Relaxed structures: Bi5SbTe6

One point defect at a time was put into Bi5SbTe6: Te vacancy (site 2 of 6); Te vacancy (site 3 of 6). The perfect cell has 36 atoms. Its lattice was held, and the atoms relaxed.

Bi5SbTe6 (P3m1), relaxed in PBE+D3(BJ) (VASP):
{"group": "P3m1", "cell": {"a": 4.402, "c": 23.752}, "sites": [["Bi", "1a", 0, 0, 0.4673], ["Bi", "1b", "1/3", "2/3", 0.2924], ["Bi", "1b", "1/3", "2/3", 0.539], ["Bi", "1c", "2/3", "1/3", 0.1235], ["Bi", "1c", "2/3", "1/3", 0.8722], ["Sb", "1a", 0, 0, 0.7085], ["Te", "1a", 0, 0, 0.2087], ["Te", "1a", 0, 0, 0.9451], ["Te", "1b", "1/3", "2/3", 0.051], ["Te", "1b", "1/3", "2/3", 0.7877], ["Te", "1c", "2/3", "1/3", 0.3659], ["Te", "1c", "2/3", "1/3", 0.6388]]}

A neutral Te vacancy (site 2 of 6) in Bi5SbTe6 (P3m1), 36-atom cell, relaxed in PBE+D3(BJ) (VASP):
{"group": "P31m", "cell": {"a": 7.625, "c": 23.752}, "sites": [["Bi", "1a", 0, 0, 0.4685], ["Bi", "2b", "1/3", "2/3", 0.4681], ["Bi", "3c", 0, 0.3081, 0.8742], ["Bi", "3c", 0, 0.3342, 0.1212], ["Bi", "3c", 0, 0.6666, 0.5403], ["Bi", "3c", 0, 0.6668, 0.2911], ["Sb", "1a", 0, 0, 0.715], ["Sb", "2b", "1/3", "2/3", 0.7086], ["Te", "1a", 0, 0, 0.2068], ["Te", "2b", "1/3", "2/3", 0.2076], ["Te", "2b", "1/3", "2/3", 0.941], ["Te", "3c", 0, 0.3294, 0.6407], ["Te", "3c", 0, 0.3329, 0.3651], ["Te", "3c", 0, 0.656, 0.7899], ["Te", "3c", 0, 0.6712, 0.0489]]}

A neutral Te vacancy (site 3 of 6) in Bi5SbTe6 (P3m1), 36-atom cell, relaxed in PBE+D3(BJ) (VASP):
{"group": "P31m", "cell": {"a": 7.625, "c": 23.752}, "sites": [["Bi", "1a", 0, 0, 0.1232], ["Bi", "1a", 0, 0, 0.8649], ["Bi", "2b", "1/3", "2/3", 0.1241], ["Bi", "2b", "1/3", "2/3", 0.8718], ["Bi", "3c", 0, 0.3275, 0.543], ["Bi", "3c", 0, 0.3326, 0.2938], ["Bi", "3c", 0, 0.6609, 0.4711], ["Sb", "3c", 0, 0.684, 0.705], ["Te", "1a", 0, 0, 0.3673], ["Te", "2b", "1/3", "2/3", 0.3672], ["Te", "2b", "1/3", "2/3", 0.641], ["Te", "3c", 0, 0.3341, 0.0507], ["Te", "3c", 0, 0.3445, 0.784], ["Te", "3c", 0, 0.6682, 0.209], ["Te", "3c", 0, 0.6718, 0.9427]]}
